Relaxed structures: CaSe2O5

One point defect at a time was put into CaSe2O5: O vacancy (site 3 of 3); Cu interstitial. The perfect cell has 32 atoms. Its lattice was held, and the atoms relaxed.

CaSe2O5 (C2/c), relaxed in PBEsol:
{"group": "C2/c", "cell": {"a": 8.163, "b": 11.584, "c": 6.043, "beta": 117.42}, "sites": [["Ca", "4e", 0, 0.0886, 0.75], ["O", "4e", 0, 0.4201, 0.75], ["O", "8f", 0.1615, 0.0644, 0.184], ["O", "8f", 0.1906, 0.226, 0.7199], ["Se", "8f", 0.1481, 0.3621, 0.6193]]}

CaSe2O5 (C2/c), relaxed in r2SCAN:
{"group": "C2/c", "cell": {"a": 8.186, "b": 11.623, "c": 6.176, "beta": 119.64}, "sites": [["Ca", "4e", 0, 0.0857, 0.75], ["O", "4e", 0, 0.4172, 0.75], ["O", "8f", 0.1645, 0.0657, 0.1888], ["O", "8f", 0.1906, 0.2258, 0.7253], ["Se", "8f", 0.1418, 0.3594, 0.6197]]}

A neutral O vacancy (site 3 of 3) in CaSe2O5 (C2/c), 32-atom cell, relaxed in HSE06:
31
Lattice="1.1343 -5.8062 5.5642 1.1343 5.8062 5.5642 -8.221 0 -0.0007" pbc="T T T"
O -5.041 -0.785 1.027
O -7.558 -0.835 1.081
Ca -0.887 0.948 1.406
O -2.472 -0.702 1.941
Se -6.365 -1.467 2.065
Se -4.894 1.533 3.687
O -0.57 0.729 3.763
O -0.511 -2.639 3.985
O -4.739 3.123 4.048
Ca -2.178 -1.028 4.188
O -3.759 -2.73 4.308
O 0.286 3.156 4.343
Se -3.471 -4.319 4.618
O -3.767 0.766 4.656
O -6.302 1.015 4.738
Se 0.227 1.624 4.927
Se -2.281 4.273 6.321
Se -6.255 -1.681 6.357
O -2.188 -0.725 6.564
O 0.343 -0.981 6.744
O -6.313 -3.208 6.949
O -1.289 -3.139 7.041
Ca -3.824 0.915 7.008
O -5.16 2.735 7.271
O -5.358 -0.796 7.474
Se -1.166 -1.589 7.57
O -1.04 1.146 8.931
Se 0.699 1.647 8.926
O -3.525 0.678 9.325
Ca -5.179 -1.008 9.844
O 1.362 0.719 10.151

A neutral O vacancy (site 3 of 3) in CaSe2O5 (C2/c), 32-atom cell, relaxed in PBEsol:
31
Lattice="1.2109 -5.7919 5.3845 1.2109 5.7919 5.3845 -8.1615 0 -0.132" pbc="T T T"
O -7.581 -0.847 0.977
O -5.045 -0.713 1.002
Ca -0.87 0.985 1.332
O -2.423 -0.698 1.783
Se -6.417 -1.483 2.019
Se -4.671 1.582 3.382
O -0.52 0.68 3.628
O -0.402 -2.643 3.784
O -4.561 3.175 3.84
Ca -2.084 -1.074 3.993
O -3.703 -2.716 4.178
O 0.312 3.14 4.229
O -3.566 0.782 4.381
O -6.129 0.966 4.377
Se -3.397 -4.33 4.471
Se 0.317 1.576 4.792
Se -6.056 -1.672 5.961
Se -2.234 4.305 6
O -2.095 -0.704 6.321
O 0.454 -0.95 6.48
O -6.119 -3.215 6.568
Ca -3.653 0.966 6.702
O -1.213 -3.139 6.833
O -5.058 2.704 6.976
O -5.151 -0.772 7.092
Se -1.068 -1.562 7.355
O -0.919 1.145 8.514
Se 0.863 1.61 8.521
O -3.401 0.659 8.996
Ca -5.002 -1.041 9.422
O 1.505 0.665 9.771

A neutral O vacancy (site 3 of 3) in CaSe2O5 (C2/c), 32-atom cell, relaxed in r2SCAN:
31
Lattice="1.083 -5.8116 5.3591 1.083 5.8116 5.3591 -8.1856 0 0.068" pbc="T T T"
O -5.093 -0.796 1.016
O -7.602 -0.841 1.214
Ca -0.915 0.959 1.362
O -2.484 -0.718 1.831
Se -6.38 -1.496 2.157
Se -4.851 1.582 3.502
O -0.582 0.718 3.681
O -0.502 -2.668 3.86
O -4.677 3.164 3.929
Ca -2.154 -1.04 4.068
O -3.796 -2.689 4.216
O 0.268 3.173 4.184
O -3.703 0.777 4.429
Se -3.487 -4.282 4.539
O -6.23 1.026 4.624
Se 0.248 1.645 4.808
Se -2.391 4.261 6.033
Se -6.288 -1.701 6.119
O 0.252 -0.997 6.444
O -2.284 -0.739 6.419
O -6.325 -3.234 6.726
Ca -3.874 0.932 6.771
O -1.384 -3.162 6.864
O -5.248 2.715 7.102
O -5.385 -0.795 7.229
Se -1.22 -1.602 7.393
Se 0.61 1.635 8.533
O -1.161 1.183 8.553
O -3.625 0.709 9.087
Ca -5.196 -1.002 9.582
O 1.255 0.653 9.737

A neutral Cu interstitial in CaSe2O5 (C2/c), 32-atom cell, spin-polarized, relaxed in HSE06:
33
Lattice="1.1343 -5.8062 5.5642 1.1343 5.8062 5.5642 -8.221 0 -0.0007" pbc="T T T"
O -7.204 -0.52 0.794
Ca -0.642 1.11 1.366
O -2.139 -0.69 1.93
Se -6.957 -1.704 1.991
O -5.316 -1.518 2.369
Se -4.622 1.621 3.388
O -6.305 1.118 3.685
O -0.605 0.92 3.76
O -4.546 3.164 3.946
O -0.616 -2.731 4.152
O 0.393 3.292 4.197
Cu -5.147 -1.304 4.281
Ca -1.977 -0.9 4.271
O -3.565 -2.606 4.5
O -3.886 0.669 4.595
O -2.179 -4.875 4.675
Se 0.503 1.741 4.706
Se -3.786 -4.189 4.969
Se -6.178 -1.415 6.282
Se -1.802 4.232 6.282
O 0.368 -0.852 6.471
O -2.171 -0.628 6.653
O -5.742 2.641 6.731
O -6.184 -2.966 6.808
O -1.822 2.636 6.777
Ca -3.768 1.373 6.949
O -1.141 -3.001 7.186
O -5.37 -0.506 7.416
Se -1.039 -1.416 7.577
Se 0.372 1.531 9.209
O -3.524 0.931 9.285
Ca -5.028 -0.94 9.695
O 1.498 0.724 10.119

A neutral Cu interstitial in CaSe2O5 (C2/c), 32-atom cell, spin-polarized, relaxed in PBEsol:
33
Lattice="1.2109 -5.7919 5.3845 1.2109 5.7919 5.3845 -8.1615 0 -0.132" pbc="T T T"
O -7.136 -0.542 0.665
Ca -0.6 1.162 1.296
Se -6.92 -1.688 1.928
O -2.027 -0.723 1.854
O -5.187 -1.814 2.06
Se -4.52 1.616 3.194
O -6.196 1.085 3.44
O -0.603 0.95 3.651
Cu -4.782 -1.168 3.842
O -4.446 3.117 3.928
O -0.488 -2.748 4.013
O 0.413 3.34 4.081
Ca -1.806 -0.924 4.208
O -3.421 -2.574 4.285
O -3.781 0.563 4.38
Se 0.457 1.791 4.668
Se -3.719 -4.167 4.779
Se -6.021 -1.346 5.805
Se -1.617 4.251 5.956
O 0.39 -0.805 6.188
O -5.988 -2.927 6.332
O -1.557 2.581 6.293
O -2.149 -0.617 6.531
Ca -3.698 1.55 6.647
O -5.935 2.559 6.626
O -1.053 -3.01 6.986
O -5.214 -0.439 6.975
Se -0.947 -1.404 7.403
Se 0.564 1.513 8.794
O -3.43 0.977 8.902
Ca -4.822 -0.947 9.205
O 1.659 0.657 9.736
O -0.913 0.877 9.857

A neutral Cu interstitial in CaSe2O5 (C2/c), 32-atom cell, spin-polarized, relaxed in r2SCAN:
33
Lattice="1.083 -5.8116 5.3591 1.083 5.8116 5.3591 -8.1856 0 0.068" pbc="T T T"
O -7.253 -0.55 0.848
Ca -0.714 1.155 1.229
O -2.139 -0.694 1.9
Se -7.004 -1.676 2.106
O -5.286 -1.764 2.206
Se -4.602 1.628 3.326
O -6.289 1.085 3.532
O -0.655 0.951 3.6
O -0.58 -2.764 4.031
O 0.385 3.316 3.994
Cu -4.951 -1.263 4.071
O -4.556 3.088 4.117
Ca -1.886 -0.899 4.26
O -3.496 -2.59 4.409
O -3.897 0.557 4.477
Se 0.463 1.772 4.546
O -2.163 -4.892 4.552
Se -3.747 -4.179 4.903
Se -6.224 -1.391 5.957
Se -1.807 4.217 6.012
O 0.22 -0.845 6.13
O -6.214 -2.947 6.513
O -1.809 2.602 6.497
O -2.284 -0.581 6.611
Ca -3.908 1.568 6.767
O -6.142 2.589 6.803
O -1.246 -2.979 7.022
O -5.426 -0.456 7.095
Se -1.068 -1.387 7.42
Se 0.31 1.552 8.74
O -3.608 0.978 9.034
Ca -5.039 -0.929 9.336
O 1.438 0.665 9.587
